Relaxed structures: Zr3RuAl3Ge2

In Zr3RuAl3Ge2, one Ge atom in 6 was replaced by Si, Ga or In. All runs used one cell of 27 atoms, in which the atoms and the lattice relaxed.

Zr3RuAl3Ge2 (P31m), relaxed in r2SCAN (VASP):
{"group": "P31m", "cell": {"a": 6.663, "c": 4.057}, "sites": [["Al", "3c", 0, 0.7653, 0.5002], ["Ge", "2b", "1/3", "2/3", 0.4998], ["Ru", "1a", 0, 0, 0.0003], ["Zr", "3c", 0, 0.4173, 0.9998]]}

Zr3RuAl3Ge2 (P31m), relaxed in PBEsol (VASP):
{"group": "P31m", "cell": {"a": 6.64, "c": 4.02}, "sites": [["Al", "3c", 0, 0.7641, 0.5002], ["Ge", "2b", "1/3", "2/3", 0.4998], ["Ru", "1a", 0, 0, 0.0003], ["Zr", "3c", 0, 0.4172, 0.9998]]}

Zr3RuAl3Ge2 (P31m), relaxed in BEEF-vdW (VASP):
{"group": "P31m", "cell": {"a": 6.694, "c": 4.073}, "sites": [["Al", "3c", 0, 0.7644, 0.5002], ["Ge", "2b", "1/3", "2/3", 0.4998], ["Ru", "1a", 0, 0, 0.0003], ["Zr", "3c", 0, 0.4184, 0.9998]]}

Si substituting for Ge in Zr3RuAl3Ge2 (P31m), 1 in 6, relaxed in r2SCAN (VASP):
{"group": "R3", "cell": {"a": 11.524, "c": 12.155}, "sites": [["Al", "9b", 0.0759, 0.8248, 0.4991], ["Al", "9b", 0.0775, 0.8225, 0.834], ["Al", "9b", 0.0776, 0.5876, 0.8338], ["Ge", "3a", 0, 0, 0.167], ["Ge", "3a", 0, 0, 0.8332], ["Ge", "9b", 0.0007, 0.3323, 0.8333], ["Ru", "9b", 0.0006, 0.6654, 0.3334], ["Si", "3a", 0, 0, 0.4996], ["Zr", "9b", 0.1918, 0.0532, 0.6638], ["Zr", "9b", 0.1925, 0.0545, 0.3358], ["Zr", "9b", 0.1947, 0.0562, 0.0002]]}

Si substituting for Ge in Zr3RuAl3Ge2 (P31m), 1 in 6, relaxed in PBEsol (VASP):
{"group": "R3", "cell": {"a": 11.486, "c": 12.046}, "sites": [["Al", "9b", 0.0767, 0.8255, 0.1659], ["Al", "9b", 0.0779, 0.8233, 0.5006], ["Al", "9b", 0.0782, 0.5874, 0.5003], ["Ge", "3a", 0, 0, 0.5001], ["Ge", "3a", 0, 0, 0.8334], ["Ge", "9b", 0.0005, 0.3324, 0.4999], ["Ru", "9b", 0.0007, 0.6658, 0.0001], ["Si", "3a", 0, 0, 0.1663], ["Zr", "9b", 0.192, 0.0536, 0.3311], ["Zr", "9b", 0.1927, 0.0546, 0.0019], ["Zr", "9b", 0.1947, 0.4719, 0.3335]]}

Si substituting for Ge in Zr3RuAl3Ge2 (P31m), 1 in 6, relaxed in BEEF-vdW (VASP):
{"group": "R3", "cell": {"a": 11.575, "c": 12.201}, "sites": [["Al", "9b", 0.0759, 0.8255, 0.4992], ["Al", "9b", 0.0777, 0.8231, 0.834], ["Al", "9b", 0.078, 0.5874, 0.8337], ["Ge", "3a", 0, 0, 0.1669], ["Ge", "3a", 0, 0, 0.8333], ["Ge", "9b", 0.0005, 0.3323, 0.8333], ["Ru", "9b", 0.0008, 0.6658, 0.3334], ["Si", "3a", 0, 0, 0.4997], ["Zr", "9b", 0.1914, 0.0525, 0.6639], ["Zr", "9b", 0.192, 0.0536, 0.3357], ["Zr", "9b", 0.1943, 0.0554, 0.0002]]}

Ga substituting for Ge in Zr3RuAl3Ge2 (P31m), 1 in 6, relaxed in r2SCAN (VASP):
{"group": "R3", "cell": {"a": 11.548, "c": 12.182}, "sites": [["Al", "9b", 0.0774, 0.825, 0.1668], ["Al", "9b", 0.0774, 0.8225, 0.4996], ["Al", "9b", 0.078, 0.588, 0.5004], ["Ga", "3a", 0, 0, 0.1668], ["Ge", "3a", 0, 0, 0.4997], ["Ge", "3a", 0, 0, 0.8334], ["Ge", "9b", 0.0001, 0.3331, 0.1666], ["Ru", "9b", 0.0006, 0.6659, 0.3334], ["Zr", "9b", 0.1949, 0.4714, 0.3332], ["Zr", "9b", 0.195, 0.0572, 0.9999], ["Zr", "9b", 0.1951, 0.4713, 0.0002]]}

Ga substituting for Ge in Zr3RuAl3Ge2 (P31m), 1 in 6, relaxed in PBEsol (VASP):
{"group": "R3", "cell": {"a": 11.505, "c": 12.075}, "sites": [["Al", "9b", 0.0777, 0.8257, 0.1668], ["Al", "9b", 0.0779, 0.8233, 0.4996], ["Al", "9b", 0.0784, 0.5877, 0.5003], ["Ga", "3a", 0, 0, 0.1669], ["Ge", "3a", 0, 0, 0.4997], ["Ge", "3a", 0, 0, 0.8334], ["Ge", "9b", 0.0001, 0.3331, 0.1666], ["Ru", "9b", 0.0004, 0.6659, 0.3334], ["Zr", "9b", 0.1948, 0.4716, 0.3332], ["Zr", "9b", 0.195, 0.4713, 0.0004], ["Zr", "9b", 0.195, 0.057, 0.9997]]}

Ga substituting for Ge in Zr3RuAl3Ge2 (P31m), 1 in 6, relaxed in BEEF-vdW (VASP):
{"group": "R3", "cell": {"a": 11.602, "c": 12.232}, "sites": [["Al", "9b", 0.0777, 0.8254, 0.5002], ["Al", "9b", 0.0778, 0.8231, 0.8328], ["Al", "9b", 0.0783, 0.5878, 0.8337], ["Ga", "3a", 0, 0, 0.5001], ["Ge", "3a", 0, 0, 0.1668], ["Ge", "3a", 0, 0, 0.833], ["Ge", "9b", 0.0001, 0.3331, 0.5], ["Ru", "9b", 0.0006, 0.6658, 0.6667], ["Zr", "9b", 0.1944, 0.4721, 0.6665], ["Zr", "9b", 0.1945, 0.4717, 0.3337], ["Zr", "9b", 0.1947, 0.0562, 0.333]]}

In substituting for Ge in Zr3RuAl3Ge2 (P31m), 1 in 6, relaxed in r2SCAN (VASP):
{"group": "R3", "cell": {"a": 11.623, "c": 12.231}, "sites": [["Al", "9b", 0.0733, 0.5858, 0.1681], ["Al", "9b", 0.0775, 0.8228, 0.1673], ["Al", "9b", 0.0781, 0.5875, 0.4982], ["Ge", "3a", 0, 0, 0.1669], ["Ge", "3a", 0, 0, 0.8326], ["Ge", "9b", 0.0024, 0.3349, 0.1666], ["In", "3a", 0, 0, 0.5002], ["Ru", "9b", 0.0011, 0.6635, 0.6668], ["Zr", "9b", 0.1931, 0.4665, 0.9954], ["Zr", "9b", 0.1939, 0.4662, 0.338], ["Zr", "9b", 0.1943, 0.0558, 0.9998]]}

In substituting for Ge in Zr3RuAl3Ge2 (P31m), 1 in 6, relaxed in PBEsol (VASP):
{"group": "R3", "cell": {"a": 11.578, "c": 12.12}, "sites": [["Al", "9b", 0.0739, 0.5856, 0.168], ["Al", "9b", 0.078, 0.8236, 0.1675], ["Al", "9b", 0.0785, 0.5871, 0.498], ["Ge", "3a", 0, 0, 0.1671], ["Ge", "3a", 0, 0, 0.8324], ["Ge", "9b", 0.0023, 0.3348, 0.1666], ["In", "3a", 0, 0, 0.5002], ["Ru", "9b", 0.0013, 0.6637, 0.6668], ["Zr", "9b", 0.193, 0.4665, 0.9957], ["Zr", "9b", 0.1936, 0.4661, 0.3378], ["Zr", "9b", 0.1941, 0.0554, 0.9998]]}

In substituting for Ge in Zr3RuAl3Ge2 (P31m), 1 in 6, relaxed in BEEF-vdW (VASP):
{"group": "R3", "cell": {"a": 11.677, "c": 12.283}, "sites": [["Al", "9b", 0.073, 0.5852, 0.8348], ["Al", "9b", 0.0778, 0.8234, 0.8342], ["Al", "9b", 0.0783, 0.5871, 0.1647], ["Ge", "3a", 0, 0, 0.4992], ["Ge", "3a", 0, 0, 0.8337], ["Ge", "9b", 0.0025, 0.3349, 0.8332], ["In", "3a", 0, 0, 0.1668], ["Ru", "9b", 0.0012, 0.6635, 0.3334], ["Zr", "9b", 0.1924, 0.4668, 0.662], ["Zr", "9b", 0.1932, 0.4665, 0.0047], ["Zr", "9b", 0.1935, 0.0544, 0.6665]]}
